Relaxed structures: BaPt2As2

In BaPt2As2, one As atom in 10 was replaced by Si, P or Ge. All runs used one cell of 25 atoms, in which the atoms and the lattice relaxed.

Si substituting for As in BaPt2As2 (I4/mmm), 1 in 10, relaxed in r2SCAN:
{"group": "I-4", "cell": {"a": 10.493, "c": 9.882}, "sites": [["As", "2b", 0, 0, 0.5], ["As", "8g", 0.0987, 0.7023, 0.9986], ["As", "8g", 0.1011, 0.6996, 0.5015], ["Ba", "2d", 0, 0.5, 0.75], ["Ba", "8g", 0.1007, 0.2024, 0.2516], ["Pt", "4f", 0, 0.5, 0.0935], ["Pt", "8g", 0.0953, 0.1885, 0.9024], ["Pt", "8g", 0.1008, 0.2007, 0.5962], ["Si", "2a", 0, 0, 0]]}

Si substituting for As in BaPt2As2 (I4/mmm), 1 in 10, relaxed in PBEsol:
{"group": "I-4", "cell": {"a": 10.313, "c": 9.786}, "sites": [["As", "2b", 0, 0, 0.5], ["As", "8g", 0.0991, 0.7013, 0.9985], ["As", "8g", 0.1018, 0.6994, 0.501], ["Ba", "2d", 0, 0.5, 0.75], ["Ba", "8g", 0.1005, 0.2022, 0.2518], ["Pt", "4f", 0, 0.5, 0.1044], ["Pt", "8g", 0.0958, 0.1896, 0.895], ["Pt", "8g", 0.0999, 0.2005, 0.6056], ["Si", "2a", 0, 0, 0]]}

P substituting for As in BaPt2As2 (I4/mmm), 1 in 10, relaxed in r2SCAN:
{"group": "I-4", "cell": {"a": 10.509, "c": 9.836}, "sites": [["As", "2b", 0, 0, 0.5], ["As", "8g", 0.1001, 0.6992, 0.9997], ["As", "8g", 0.1032, 0.6989, 0.5016], ["Ba", "2d", 0, 0.5, 0.75], ["Ba", "8g", 0.099, 0.1998, 0.2506], ["P", "2a", 0, 0, 0], ["Pt", "4f", 0, 0.5, 0.0973], ["Pt", "8g", 0.0956, 0.1906, 0.9072], ["Pt", "8g", 0.0995, 0.2003, 0.5968]]}

P substituting for As in BaPt2As2 (I4/mmm), 1 in 10, relaxed in PBEsol:
{"group": "I-4", "cell": {"a": 10.333, "c": 9.735}, "sites": [["As", "2b", 0, 0, 0.5], ["As", "8g", 0.1006, 0.6988, 0.9989], ["As", "8g", 0.1033, 0.6988, 0.5022], ["Ba", "2d", 0, 0.5, 0.75], ["Ba", "8g", 0.099, 0.2004, 0.2505], ["P", "2a", 0, 0, 0], ["Pt", "4f", 0, 0.5, 0.1054], ["Pt", "8g", 0.0956, 0.1903, 0.899], ["Pt", "8g", 0.0993, 0.1994, 0.606]]}

Ge substituting for As in BaPt2As2 (I4/mmm), 1 in 10, relaxed in r2SCAN:
{"group": "I-4", "cell": {"a": 10.521, "c": 9.86}, "sites": [["As", "2b", 0, 0, 0.5], ["As", "8g", 0.0991, 0.7021, 0.9992], ["As", "8g", 0.0998, 0.7002, 0.5003], ["Ba", "2d", 0, 0.5, 0.75], ["Ba", "8g", 0.1006, 0.2016, 0.2508], ["Ge", "2a", 0, 0, 0], ["Pt", "4f", 0, 0.5, 0.0942], ["Pt", "8g", 0.0988, 0.1966, 0.9006], ["Pt", "8g", 0.1006, 0.2006, 0.5963]]}

Ge substituting for As in BaPt2As2 (I4/mmm), 1 in 10, relaxed in PBEsol:
{"group": "I-4", "cell": {"a": 10.34, "c": 9.784}, "sites": [["As", "2b", 0, 0, 0.5], ["As", "8g", 0.0991, 0.7014, 0.9996], ["As", "8g", 0.0999, 0.7, 0.4997], ["Ba", "2d", 0, 0.5, 0.75], ["Ba", "8g", 0.1005, 0.2012, 0.2509], ["Ge", "2a", 0, 0, 0], ["Pt", "4f", 0, 0.5, 0.105], ["Pt", "8g", 0.0993, 0.1976, 0.8928], ["Pt", "8g", 0.1002, 0.2006, 0.6047]]}
